Relaxed structures: TiTaMoCo

Films of TiTaMoCo with (110) faces were cut to different thicknesses. Each has the bulk's composition, and bare surfaces. The in-plane lattice was held at the bulk's, and all atoms relaxed.

The (110) surface of TiTaMoCo (F-43m), 4.3 Å film, relaxed in r2SCAN (VASP):
8
Lattice="6.1905 0 0 0 4.3774 0 0 0 15.1716" pbc="T T F"
Mo 4.651 0 6.49
Ta 0.066 2.189 6.606
Ti 3.049 2.189 6.554
Co 1.519 0 6.75
Co 4.615 2.189 8.421
Ta 3.162 0 8.565
Ti 6.144 0 8.618
Mo 1.556 2.189 8.682

The (110) surface of TiTaMoCo (F-43m), 4.3 Å film, relaxed in PBEsol (VASP):
8
Lattice="6.1423 0 0 0 4.3432 0 0 0 15.1716" pbc="T T F"
Mo 4.614 0 6.508
Ta 0.061 2.172 6.603
Ti 3.032 2.172 6.567
Co 1.506 0 6.751
Co 4.578 2.172 8.421
Ta 3.133 0 8.569
Ti 6.103 0 8.605
Mo 1.543 2.172 8.664

The (110) surface of TiTaMoCo (F-43m), 6.5 Å film, relaxed in r2SCAN (VASP):
12
Lattice="6.1905 0 0 0 4.3774 0 0 0 17.3433" pbc="T T F"
Mo 4.651 0 6.504
Ta 0.022 2.189 6.543
Ti 3.073 2.189 6.506
Co 1.531 0 6.694
Ta 3.134 0 8.672
Ti 6.163 0 8.672
Mo 1.541 2.189 8.672
Co 4.654 2.189 8.672
Co 1.531 0 10.649
Mo 4.651 0 10.839
Ta 0.022 2.189 10.8
Ti 3.073 2.189 10.838

The (110) surface of TiTaMoCo (F-43m), 6.5 Å film, relaxed in PBEsol (VASP):
12
Lattice="6.1423 0 0 0 4.3432 0 0 0 17.3433" pbc="T T F"
Mo 4.616 0 6.517
Ti 3.054 2.172 6.526
Ta 0.016 2.172 6.56
Co 1.517 0 6.707
Ta 3.113 0 8.672
Ti 6.114 0 8.672
Mo 1.531 2.172 8.672
Co 4.617 2.172 8.672
Co 1.517 0 10.637
Mo 4.616 0 10.827
Ta 0.016 2.172 10.784
Ti 3.054 2.172 10.817

The (110) surface of TiTaMoCo (F-43m), 8.7 Å film, relaxed in r2SCAN (VASP):
16
Lattice="6.1905 0 0 0 4.3774 0 0 0 19.5149" pbc="T T F"
Mo 4.649 0 6.494
Ta 0.031 2.189 6.543
Ti 3.073 2.189 6.5
Co 1.522 0 6.69
Ta 3.113 0 8.619
Ti 6.18 0 8.635
Co 4.651 2.189 8.638
Mo 1.545 2.189 8.683
Mo 4.64 0 10.832
Co 1.556 0 10.877
Ta 0.018 2.189 10.896
Ti 3.085 2.189 10.88
Co 4.617 2.189 12.825
Ta 3.126 0 12.972
Ti 6.168 0 13.015
Mo 1.553 2.189 13.021

The (110) surface of TiTaMoCo (F-43m), 8.7 Å film, relaxed in PBEsol (VASP):
16
Lattice="6.1423 0 0 0 4.3432 0 0 0 19.5149" pbc="T T F"
Mo 4.613 0 6.513
Ti 3.056 2.172 6.535
Ta 0.022 2.172 6.57
Co 1.508 0 6.702
Ta 3.09 0 8.633
Ti 6.131 0 8.644
Mo 1.534 2.172 8.69
Co 4.615 2.172 8.651
Mo 4.605 0 10.825
Co 1.544 0 10.864
Ta 0.019 2.172 10.882
Ti 3.06 2.172 10.871
Co 4.579 2.172 12.812
Ta 3.093 0 12.945
Ti 6.127 0 12.98
Mo 1.541 2.172 13.002
